Relaxed structures: SrPt6Ga4

In SrPt6Ga4, one Ga atom in 12 (9-fold site) was replaced by Hg or Pb. All runs used one cell of 33 atoms, in which the atoms and the lattice relaxed.

SrPt6Ga4 (P-6m2), relaxed in r2SCAN:
{"group": "P-6m2", "cell": {"a": 7.321, "c": 3.966}, "sites": [["Ga", "1c", "1/3", "2/3", 0], ["Ga", "3k", 0.3973, 0.1986, 0.5], ["Pt", "3j", 0.533, 0.0661, 0], ["Pt", "3k", 0.2, 0.4, 0.5], ["Sr", "1a", 0, 0, 0]]}

SrPt6Ga4 (P-6m2), relaxed in PBEsol:
{"group": "P-6m2", "cell": {"a": 7.288, "c": 3.942}, "sites": [["Ga", "1c", "1/3", "2/3", 0], ["Ga", "3k", 0.3968, 0.1984, 0.5], ["Pt", "3j", 0.5331, 0.0663, 0], ["Pt", "3k", 0.2005, 0.401, 0.5], ["Sr", "1a", 0, 0, 0]]}

SrPt6Ga4 (P-6m2), relaxed in r2SCAN+SOC:
{"group": "P-6m2", "cell": {"a": 7.312, "c": 3.967}, "sites": [["Ga", "1c", "1/3", "2/3", 0], ["Ga", "3k", 0.3964, 0.1982, 0.5], ["Pt", "3j", 0.5331, 0.0662, 0], ["Pt", "3k", 0.2006, 0.4012, 0.5], ["Sr", "1a", 0, 0, 0]]}

Hg substituting for Ga (9-fold site) in SrPt6Ga4 (P-6m2), 1 in 12, relaxed in r2SCAN:
{"group": "R32", "cell": {"a": 12.765, "c": 11.974}, "sites": [["Ga", "6c", 0, 0, 0.1632], ["Ga", "9d", 0, 0.467, 0], ["Ga", "18f", 0.0005, 0.469, 0.3352], ["Hg", "3b", 0, 0, 0.5], ["Pt", "9d", 0, 0.8658, 0], ["Pt", "9e", 0, 0.2111, 0.5], ["Pt", "18f", 0.0006, 0.8624, 0.3219], ["Pt", "18f", 0.0017, 0.2001, 0.8358], ["Sr", "9e", 0, 0.6726, 0.5]]}

Hg substituting for Ga (9-fold site) in SrPt6Ga4 (P-6m2), 1 in 12, relaxed in PBEsol:
{"group": "R32", "cell": {"a": 12.696, "c": 11.912}, "sites": [["Ga", "6c", 0, 0, 0.3372], ["Ga", "9e", 0, 0.4671, 0.5], ["Ga", "18f", 0.0006, 0.4691, 0.8351], ["Hg", "3a", 0, 0, 0], ["Pt", "9d", 0, 0.2105, 0], ["Pt", "9e", 0, 0.8661, 0.5], ["Pt", "18f", 0.0006, 0.8635, 0.8221], ["Pt", "18f", 0.0014, 0.2002, 0.3357], ["Sr", "9d", 0, 0.6727, 0]]}

Hg substituting for Ga (9-fold site) in SrPt6Ga4 (P-6m2), 1 in 12, relaxed in r2SCAN+SOC:
{"group": "R32", "cell": {"a": 12.742, "c": 11.987}, "sites": [["Ga", "6c", 0, 0, 0.3371], ["Ga", "9e", 0, 0.4673, 0.5], ["Ga", "18f", 0.0005, 0.4694, 0.8351], ["Hg", "3a", 0, 0, 0], ["Pt", "9d", 0, 0.211, 0], ["Pt", "9e", 0, 0.8663, 0.5], ["Pt", "18f", 0.0006, 0.8634, 0.8219], ["Pt", "18f", 0.0018, 0.2002, 0.3357], ["Sr", "9d", 0, 0.6726, 0]]}

Pb substituting for Ga (9-fold site) in SrPt6Ga4 (P-6m2), 1 in 12, relaxed in r2SCAN:
{"group": "R32", "cell": {"a": 12.786, "c": 12.012}, "sites": [["Ga", "6c", 0, 0, 0.1631], ["Ga", "9d", 0, 0.468, 0], ["Ga", "18f", 0.0004, 0.4692, 0.6646], ["Pb", "3b", 0, 0, 0.5], ["Pt", "9d", 0, 0.8664, 0], ["Pt", "9e", 0, 0.2111, 0.5], ["Pt", "18f", 0.0001, 0.8613, 0.321], ["Pt", "18f", 0.0019, 0.2004, 0.8363], ["Sr", "9e", 0, 0.672, 0.5]]}

Pb substituting for Ga (9-fold site) in SrPt6Ga4 (P-6m2), 1 in 12, relaxed in PBEsol:
{"group": "R32", "cell": {"a": 12.72, "c": 11.948}, "sites": [["Ga", "6c", 0, 0, 0.3373], ["Ga", "9e", 0, 0.4681, 0.5], ["Ga", "18f", 0.0003, 0.4693, 0.1648], ["Pb", "3a", 0, 0, 0], ["Pt", "9d", 0, 0.2107, 0], ["Pt", "9e", 0, 0.8667, 0.5], ["Pt", "18f", 0.0001, 0.8623, 0.8211], ["Pt", "18f", 0.0016, 0.2005, 0.336], ["Sr", "9d", 0, 0.6718, 0]]}

Pb substituting for Ga (9-fold site) in SrPt6Ga4 (P-6m2), 1 in 12, relaxed in r2SCAN+SOC:
{"group": "R32", "cell": {"a": 12.766, "c": 12.019}, "sites": [["Ga", "6c", 0, 0, 0.3372], ["Ga", "9e", 0, 0.4684, 0.5], ["Ga", "18f", 0.0002, 0.4695, 0.1647], ["Pb", "3a", 0, 0, 0], ["Pt", "9d", 0, 0.211, 0], ["Pt", "9e", 0, 0.8669, 0.5], ["Pt", "18f", 0.0001, 0.8622, 0.8209], ["Pt", "18f", 0.0018, 0.2004, 0.3362], ["Sr", "9d", 0, 0.6719, 0]]}
